Tetragonal WRu2Ag from first principles

WRu2Ag was modelled from WMo2Ag (P4/mmm; itself made from Mo by substitution) by replacing Mo by Ru.

How was it computed?
The geometry is from PBEsol (our DFT code, 420 eV cutoff) under symmetry constraints. Values from the machine-learned potential MACE-MPA-0 and r2SCAN (VASP) follow a separate relaxation.

Computing times, on virtual CPUs of a shared Intel Xeon (Granite Rapids) server
Method | k-points | One run
PBEsol (our DFT code) | 9×9×9 | 21 s on 1 CPU
r2SCAN (VASP) | 9×9×9 | not given
MACE-MPA-0 | n/a | under 1 s on 1 CPU
One run is the wall time to compute the 4-atom cell from scratch, at fixed geometry with those k-points, plus any analysis of its bands, orbitals and charges, which differs between methods.

A machine-learned potential finds that this structure, once disturbed, distorts and gains at least 35 meV per atom. The density of states is a broadened average over interpolated bands, and can be 20% or more from the value at the Fermi level itself.

Where are the atoms?
The crystal is tetragonal (P4/mmm). Its primitive cell in JSON:
{"lattice_angstrom": [[3.991, 0.0, 0.0], [0.0, 3.991, 0.0], [0.0, 0.0, 3.641]], "species": ["Ru", "Ru", "Ag", "W"], "fractional": [[0.0, 0.5, 0.0], [0.5, 0.0, 0.0], [0.0, 0.0, 0.5], [0.5, 0.5, 0.5]]}

What is known of its stability?
At 0 K, PBEsol finds it unstable, with imaginary vibration at the zone centre (down to 62i cm⁻¹). In PBEsol it is unstable against its elements.

What does the calculation predict?
Property | Method and value
Formation energy (eV/atom) | PBEsol gives 0.386, MACE-MPA-0 gives 0.404, r2SCAN gives 0.445
Volume per atom (Å³) | PBEsol gives 14.50, MACE-MPA-0 gives 14.89, r2SCAN gives 14.70
Bulk modulus (GPa) | PBEsol gives 282, MACE-MPA-0 gives 275
Density of states at E_F (states/eV per atom) | PBEsol gives 0.95, r2SCAN gives 0.95
Shear modulus (GPa) | PBEsol gives 121, MACE-MPA-0 gives 96

It has no band gap in PBEsol, and the states at the Fermi level are mainly Ru d.